Tetragonal Pd6Au2Mg3Cd from first principles

This crystal was derived from Pd3AuZn2 (P4/mmm) by replacing 25% of the Zn by Cd in an ordered pattern, then replacing Zn by Mg.

Method
We optimised the atoms and lattice with plane-wave r2SCAN, keeping the symmetry. For comparison we relaxed it with the hybrid HSE06.

Computing times, on virtual CPUs of a shared AMD EPYC server
Method | k-points | One run
r2SCAN | 8×8×8 | 2.8 min on 1 CPU
r2SCAN+rVV10 | 8×8×8 | 1.7 min on 2 CPUs
HSE06 | 8×8×8 | 96 s on 16 CPUs
One run is the wall time to compute the 12-atom cell from scratch, at fixed geometry with those k-points, plus any analysis of its bands, orbitals and charges, which differs between methods.

The cell's proportions changed by 27% as it relaxed. A machine-learned potential finds that this structure, once disturbed, distorts and gains at least 9 meV per atom. HSE06 tends to make a metal's bands too wide and its moments too large, so a GGA is often nearer to measurement. The density of states is a broadened average over interpolated bands, and can be 20% or more from the value at the Fermi level itself.

Structure
{"space_group": "I4mm (No. 107)", "abc_angstrom": [4.6, 4.6, 18.273], "angles": [90, 90, 90], "sites": [["Cd", "2a", 0, 0, 0.0835], ["Mg", "2a", 0, 0, 0.586], ["Mg", "2a", 0, 0, 0.4139], ["Mg", "2a", 0, 0, 0.914], ["Pd", "4b", 0, 0.5, 0.4981], ["Pd", "4b", 0, 0.5, 0.1651], ["Pd", "4b", 0, 0.5, 0.337], ["Au", "2a", 0, 0, 0.2514], ["Au", "2a", 0, 0, 0.7508]]}

Properties
Formation energy (eV/atom): r2SCAN gives −0.512, HSE06 gives −0.632
Volume per atom (Å³): r2SCAN gives 16.11, HSE06 gives 16.22
Density of states within 0.4 eV of E_F (states/eV per atom): r2SCAN gives 0.28, HSE06 gives 0.24
Highest phonon at Γ (cm⁻¹): r2SCAN gives 279

It has no band gap in r2SCAN. It has none in HSE06 either. The machine-learned potential SevenNet-0 has no result, as it relaxes the crystal to another structure.

Stability
At 0 K, r2SCAN finds no imaginary vibration at the zone centre, though PBEsol in a DFT program finds it unstable against strain.